Computed properties of HfTiV2Si4 (Pm)

HfTiV2Si4 was built from HfTiMo2Si4 (Pm; itself made from TiSi by substitution) by replacing Mo by V.

PBEsol: plane-wave DFT (Quantum ESPRESSO), gave the structure
PET-OMat-S: machine-learned potential, relaxed for itself
r2SCAN: meta-GGA DFT (VASP), at the PBEsol geometry

Computing times, on virtual CPUs of a shared server
Method | k-points | One run
PBEsol (Quantum ESPRESSO) | 7×9×6 | 3.1 min on 8 CPUs
r2SCAN (VASP) | 7×9×6 | not given
PET-OMat-S | n/a | under 1 s on 1 CPU
One run is the wall time to compute the 8-atom cell from scratch, at fixed geometry with those k-points, plus any analysis of its bands, orbitals and charges, which differs between methods.

The density of states is a broadened average over interpolated bands, and can be 20% or more from the value at the Fermi level itself.

{"space_group": "Pm (No. 6)", "abc_angstrom": [4.94, 3.648, 6.327], "angles": [90, 90.64, 90], "sites": [["Si", "1b", 0.8544, 0.5, 0.5203], ["Si", "1a", 0.1533, 0, 0.4406], ["Si", "1a", 0.356, 0, 0.9725], ["Si", "1b", 0.6417, 0.5, 0.0671], ["Ti", "1b", 0.3697, 0.5, 0.6764], ["V", "1a", 0.6293, 0, 0.3253], ["V", "1b", 0.1284, 0.5, 0.1748], ["Hf", "1a", 0.8671, 0, 0.8229]]}

Property | Method and value
Formation energy (eV/atom) | PBEsol gives −0.647, PET-OMat-S gives −0.579
Volume per atom (Å³) | PBEsol gives 14.25, PET-OMat-S gives 14.62
Bulk modulus (GPa) | PET-OMat-S gives 157
Density of states at E_F (states/eV per atom) | PBEsol gives 0.64, r2SCAN gives 0.57

It has no band gap in PBEsol, and the states at the Fermi level are mainly V d.

At 0 K, PET-OMat-S finds no imaginary vibration in a supercell of 64 atoms.